K2SbNbO6 (Pmm2)

This crystal was modelled from K2TaNbO6 (Pm; itself made from KNbO3 by substitution) by replacing Ta by Sb.

How was it computed?
PBEsol: plane-wave DFT (our DFT code), gave the structure
HSE06@PBE: hybrid DFT (GPAW), at the PBEsol geometry
MACE-MPA-0: machine-learned potential, relaxed for itself

Computing times, on virtual CPUs of a shared Intel Xeon (Granite Rapids) server
Method | k-points | One run
PBEsol (our DFT code) | 8×8×4 | 2.2 min on 1 CPU
HSE06@PBE (GPAW) | 4×4×2 | not given
MACE-MPA-0 | n/a | under 1 s on 1 CPU
One run is the wall time to compute the 10-atom cell from scratch, at fixed geometry with those k-points, plus any analysis of its bands, orbitals and charges, which differs between methods.

What does the calculation predict?
Band gap (eV): PBEsol gives 0.68, HSE06@PBE gives 2.35
Formation energy (eV/atom): PBEsol gives −2.093
Volume per atom (Å³): PBEsol gives 12.63, MACE-MPA-0 gives 13.22
Harmonic-mean electron mass (m_e): PBEsol gives 0.251
Highest TO phonon at Γ (cm⁻¹): PBEsol gives 787, MACE-MPA-0 gives 748

In PBEsol the gap is indirect; the valence edge is mainly O p.

What is known of its stability?
At 0 K, PBEsol finds it unstable, with imaginary vibration at the zone centre (down to 103i cm⁻¹).

Where are the atoms?
The crystal is orthorhombic (Pmm2). Its primitive cell in extended XYZ format, in Å:
10
Lattice="-4.0045 0 -0.0025 0 3.9793 0 0.0049 0 -7.929" pbc="T T T"
O -3.903 0 -2.067
O -1.879 0 -0.087
O -3.878 1.99 -0.088
O -3.901 0 -6.038
O -1.909 0 -4.051
O -3.915 1.99 -4.053
K -1.929 1.99 -2.07
K -1.927 1.99 -6.032
Nb -3.998 0 -0.088
Sb -3.913 0 -4.053

Nb has 6 O at 1.88 to 2.12 Å; Sb has 6 O at 1.99 to 2.00 Å.